Relaxed structures: K2Li2ThO4

Biaxial strain was applied to K2Li2ThO4 in the (001) plane. Positive strain is tensile. Indices refer to the conventional cell of the ordered crystal (C2/m). The atoms and the rest of the lattice relaxed, so that the only stress is the imposed one.

K2Li2ThO4 (C2/m), relaxed in PBEsol:
{"group": "C2/m", "cell": {"a": 12.229, "b": 3.617, "c": 8.559, "beta": 131.04}, "sites": [["K", "4i", 0.1547, 0, 0.7526], ["Li", "4i", 0.1663, 0.5, 0.3843], ["O", "4i", 0.0529, 0.5, 0.8841], ["O", "4i", 0.2207, 0, 0.3229], ["Th", "2a", 0, 0, 0]]}

K2Li2ThO4 (C2/m), -0.75% biaxial strain in the (001) plane, relaxed in PBEsol:
{"group": "C2/m", "cell": {"a": 12.134, "b": 3.59, "c": 8.632, "beta": 131.37}, "sites": [["K", "4i", 0.1511, 0, 0.7504], ["Li", "4i", 0.1669, 0.5, 0.3838], ["O", "4i", 0.0548, 0.5, 0.8868], ["O", "4i", 0.2226, 0, 0.325], ["Th", "2a", 0, 0, 0]]}

K2Li2ThO4 (C2/m), -0.75% biaxial strain in the (001) plane, relaxed in r2SCAN:
{"group": "C2/m", "cell": {"a": 12.1, "b": 3.607, "c": 8.844, "beta": 132.78}, "sites": [["K", "4i", 0.1421, 0, 0.7454], ["Li", "4i", 0.1695, 0.5, 0.3834], ["O", "4i", 0.0566, 0.5, 0.8915], ["O", "4i", 0.2284, 0, 0.3314], ["Th", "2a", 0, 0, 0]]}

K2Li2ThO4 (C2/m), -1.5% biaxial strain in the (001) plane, relaxed in PBEsol:
{"group": "C2/m", "cell": {"a": 12.044, "b": 3.563, "c": 8.714, "beta": 131.79}, "sites": [["K", "4i", 0.147, 0, 0.7479], ["Li", "4i", 0.1677, 0.5, 0.3832], ["O", "4i", 0.0567, 0.5, 0.8895], ["O", "4i", 0.2248, 0, 0.3275], ["Th", "2a", 0, 0, 0]]}

K2Li2ThO4 (C2/m), -1.5% biaxial strain in the (001) plane, relaxed in r2SCAN:
{"group": "C2/m", "cell": {"a": 12.033, "b": 3.579, "c": 8.649, "beta": 131.49}, "sites": [["K", "4i", 0.1084, 0.5, 0.7409], ["Li", "4i", 0.2099, 0.5, 0.3822], ["O", "4i", 0.1032, 0, 0.3378], ["O", "4i", 0.1618, 0.5, 0.1028], ["Th", "2a", 0, 0, 0]]}

K2Li2ThO4 (C2/m), -2.25% biaxial strain in the (001) plane, relaxed in PBEsol:
{"group": "C2/m", "cell": {"a": 11.959, "b": 3.536, "c": 8.81, "beta": 132.37}, "sites": [["K", "4i", 0.1421, 0, 0.745], ["Li", "4i", 0.1688, 0.5, 0.3825], ["O", "4i", 0.0586, 0.5, 0.8925], ["O", "4i", 0.2277, 0, 0.3304], ["Th", "2a", 0, 0, 0]]}

K2Li2ThO4 (C2/m), -2.25% biaxial strain in the (001) plane, other dimensions held, relaxed in PBEsol:
{"group": "C2/m", "cell": {"a": 11.954, "b": 3.536, "c": 8.476, "beta": 130.4}, "sites": [["K", "4i", 0.1494, 0, 0.7459], ["Li", "4i", 0.1663, 0.5, 0.3845], ["O", "4i", 0.0553, 0.5, 0.8823], ["O", "4i", 0.2216, 0, 0.3245], ["Th", "2a", 0, 0, 0]]}

K2Li2ThO4 (C2/m), -2.25% biaxial strain in the (001) plane, other dimensions held, relaxed in r2SCAN:
{"group": "C2/m", "cell": {"a": 11.912, "b": 3.552, "c": 8.649, "beta": 131.49}, "sites": [["K", "4i", 0.1422, 0, 0.7416], ["Li", "4i", 0.1685, 0.5, 0.3843], ["O", "4i", 0.057, 0.5, 0.8866], ["O", "4i", 0.2263, 0, 0.3297], ["Th", "2a", 0, 0, 0]]}
